Relaxed structures: LiSbTe2

In LiSbTe2, every Li atom was replaced by Na or K. Each began in the structure of LiSbTe2, and the atoms and the lattice relaxed within its symmetry.

LiSbTe2 (P4mm), relaxed in PBEsol (VASP):
{"group": "P4mm", "cell": {"a": 4.247, "c": 6.203}, "sites": [["Li", "1a", 0, 0, 0.0096], ["Sb", "1b", 0.5, 0.5, 0.4513], ["Te", "1a", 0, 0, 0.5354], ["Te", "1b", 0.5, 0.5, 0.0073]]}

LiSbTe2 (P4mm), relaxed in BEEF-vdW (VASP):
{"group": "P4mm", "cell": {"a": 4.331, "c": 6.531}, "sites": [["Li", "1a", 0, 0, 0.9985], ["Sb", "1b", 0.5, 0.5, 0.4453], ["Te", "1a", 0, 0, 0.538], ["Te", "1b", 0.5, 0.5, 0.0218]]}

LiSbTe2 (P4mm), relaxed in r2SCAN (VASP):
{"group": "P4mm", "cell": {"a": 4.29, "c": 6.453}, "sites": [["Li", "1a", 0, 0, 0.9933], ["Sb", "1b", 0.5, 0.5, 0.4496], ["Te", "1a", 0, 0, 0.5349], ["Te", "1b", 0.5, 0.5, 0.0259]]}

LiSbTe2 (P4mm), relaxed in B3LYP (VASP):
{"group": "P4mm", "cell": {"a": 4.345, "c": 6.759}, "sites": [["Li", "1a", 0, 0, 0.9803], ["Sb", "1b", 0.5, 0.5, 0.446], ["Te", "1a", 0, 0, 0.5377], ["Te", "1b", 0.5, 0.5, 0.0396]]}

NaSbTe2 (P4mm), unstable to distortion according to a learned potential, relaxed in PBEsol (VASP):
{"group": "P4mm", "cell": {"a": 4.363, "c": 6.443}, "sites": [["Na", "1a", 0, 0, 0.0183], ["Sb", "1b", 0.5, 0.5, 0.4439], ["Te", "1a", 0, 0, 0.523], ["Te", "1b", 0.5, 0.5, 0.0184]]}

NaSbTe2 (P4mm), unstable to distortion according to a learned potential, relaxed in BEEF-vdW (VASP):
{"group": "P4mm", "cell": {"a": 4.467, "c": 6.728}, "sites": [["Na", "1a", 0, 0, 0.0126], ["Sb", "1b", 0.5, 0.5, 0.4392], ["Te", "1a", 0, 0, 0.5219], ["Te", "1b", 0.5, 0.5, 0.0299]]}

NaSbTe2 (P4mm), unstable to distortion according to a learned potential, relaxed in r2SCAN (VASP):
{"group": "P4mm", "cell": {"a": 4.407, "c": 6.649}, "sites": [["Na", "1a", 0, 0, 0.0103], ["Sb", "1b", 0.5, 0.5, 0.4416], ["Te", "1a", 0, 0, 0.5196], ["Te", "1b", 0.5, 0.5, 0.0321]]}

NaSbTe2 (P4mm), unstable to distortion according to a learned potential, relaxed in B3LYP (VASP):
{"group": "P4mm", "cell": {"a": 4.457, "c": 7.073}, "sites": [["Na", "1a", 0, 0, 0.9959], ["Sb", "1b", 0.5, 0.5, 0.4376], ["Te", "1a", 0, 0, 0.5192], ["Te", "1b", 0.5, 0.5, 0.0509]]}

KSbTe2 (P4mm), unstable to distortion according to a learned potential, relaxed in PBEsol (VASP) (doubtful):
{"group": "P4mm", "cell": {"a": 4.418, "c": 7.877}, "sites": [["K", "1a", 0, 0, 0.9525], ["Sb", "1b", 0.5, 0.5, 0.4437], ["Te", "1a", 0, 0, 0.5043], ["Te", "1b", 0.5, 0.5, 0.1031]]}

KSbTe2 (P4mm), unstable to distortion according to a learned potential, relaxed in BEEF-vdW (VASP):
{"group": "P4mm", "cell": {"a": 4.633, "c": 7.657}, "sites": [["K", "1a", 0, 0, 0.9735], ["Sb", "1b", 0.5, 0.5, 0.4399], ["Te", "1a", 0, 0, 0.5041], ["Te", "1b", 0.5, 0.5, 0.0861]]}

KSbTe2 (P4mm), unstable to distortion according to a learned potential, relaxed in r2SCAN (VASP):
{"group": "P4mm", "cell": {"a": 4.506, "c": 7.783}, "sites": [["K", "1a", 0, 0, 0.9602], ["Sb", "1b", 0.5, 0.5, 0.4422], ["Te", "1a", 0, 0, 0.5034], ["Te", "1b", 0.5, 0.5, 0.0978]]}

KSbTe2 (P4mm), unstable to distortion according to a learned potential, relaxed in HSE06 (VASP):
{"group": "P4mm", "cell": {"a": 4.453, "c": 7.97}, "sites": [["K", "1a", 0, 0, 0.9536], ["Sb", "1b", 0.5, 0.5, 0.4407], ["Te", "1a", 0, 0, 0.5031], ["Te", "1b", 0.5, 0.5, 0.1062]]}

KSbTe2 (P4mm), unstable to distortion according to a learned potential, relaxed in B3LYP (VASP):
{"group": "P4mm", "cell": {"a": 4.566, "c": 8.07}, "sites": [["K", "1a", 0, 0, 0.9587], ["Sb", "1b", 0.5, 0.5, 0.4362], ["Te", "1a", 0, 0, 0.5071], ["Te", "1b", 0.5, 0.5, 0.1015]]}
